Relaxed structures: YVGe

Films of YVGe were cut with (001) or (100) faces. Each has the bulk's composition, and bare surfaces. Indices refer to the conventional cell of the ordered crystal (P4/nmm). The in-plane lattice was held at the bulk's, and all atoms relaxed.

YVGe (P4/nmm), spin-polarized, relaxed in PBEsol:
{"group": "P4/nmm", "origin": 2, "cell": {"a": 3.859, "c": 7.596}, "sites": [["Ge", "2c", 0.25, 0.25, 0.2269], ["V", "2a", 0.25, 0.75, 0], ["Y", "2c", 0.25, 0.25, 0.6527]]}

YVGe (P4/nmm), spin-polarized, relaxed in r2SCAN+D3(BJ):
{"group": "P4/nmm", "origin": 2, "cell": {"a": 3.866, "c": 7.67}, "sites": [["Ge", "2c", 0.25, 0.25, 0.2249], ["V", "2a", 0.25, 0.75, 0], ["Y", "2c", 0.25, 0.25, 0.6514]]}

The (001) surface of YVGe (P4/nmm), 7.6 Å film, spin-polarized, relaxed in r2SCAN:
6
Lattice="3.8866 0 0 0 3.8866 0 0 0 18.2771" pbc="T T F"
Y 0 1.943 6.565
Ge 1.943 0 7.419
V 0 0 9.139
V 1.943 1.943 9.139
Ge 0 1.943 10.858
Y 1.943 0 11.713

The (001) surface of YVGe (P4/nmm), 7.6 Å film, spin-polarized, relaxed in PBEsol:
6
Lattice="3.8591 0 0 0 3.8591 0 0 0 18.2771" pbc="T T F"
Y 0 1.93 6.571
Ge 1.93 0 7.428
V 0 0 9.139
V 1.93 1.93 9.139
Ge 0 1.93 10.849
Y 1.93 0 11.706

The (001) surface of YVGe (P4/nmm), 7.6 Å film, spin-polarized, relaxed in r2SCAN+D3(BJ):
6
Lattice="3.8656 0 0 0 3.8656 0 0 0 18.2771" pbc="T T F"
Y 0 1.933 6.545
Ge 1.933 0 7.418
V 0 0 9.139
V 1.933 1.933 9.139
Ge 0 1.933 10.859
Y 1.933 0 11.732

The (100) surface of YVGe (P4/nmm), 9.6 Å film, spin-polarized, relaxed in r2SCAN (doubtful):
15
Lattice="3.8866 0 0 0 7.7236 0 0 0 20.7184" pbc="T T F"
Y 1.943 2.567 6.378
Ge 1.943 6.018 6.429
V 0 7.625 6.683
Y 0 5.007 8.35
Ge 0 1.871 8.39
V 1.943 0.054 8.524
V 0 0.041 10.359
Y 1.943 2.752 10.359
Ge 1.943 5.919 10.359
V 1.943 0.054 12.195
Ge 0 1.871 12.329
Y 0 5.007 12.369
V 0 7.625 14.035
Y 1.943 2.567 14.34
Ge 1.943 6.018 14.29

The (100) surface of YVGe (P4/nmm), 9.6 Å film, spin-polarized, relaxed in PBEsol:
15
Lattice="3.8591 0 0 0 7.5967 0 0 0 20.7184" pbc="T T F"
Y 1.93 2.235 6.404
Ge 1.93 6.092 6.435
V 0 7.515 6.964
Y 0 4.975 8.29
Ge 0 1.872 8.506
V 1.93 0.075 8.666
V 0 0.008 10.359
Y 1.93 2.783 10.359
Ge 1.93 5.773 10.359
V 1.93 0.075 12.052
Ge 0 1.872 12.213
Y 0 4.975 12.429
V 0 7.515 13.754
Y 1.93 2.235 14.314
Ge 1.93 6.092 14.283

The (100) surface of YVGe (P4/nmm), 9.6 Å film, spin-polarized, relaxed in r2SCAN+D3(BJ) (doubtful):
15
Lattice="3.8656 0 0 0 7.6711 0 0 0 20.7184" pbc="T T F"
Y 1.933 2.623 6.386
Ge 1.933 5.889 6.439
V 0 7.577 6.555
V 1.933 0.038 8.439
Ge 0 1.852 8.356
Y 0 4.975 8.393
V 0 0.059 10.359
Y 1.933 2.714 10.359
Ge 1.933 5.94 10.359
V 1.933 0.038 12.279
Y 0 4.975 12.325
Ge 0 1.852 12.363
V 0 7.577 14.163
Y 1.933 2.623 14.333
Ge 1.933 5.889 14.28
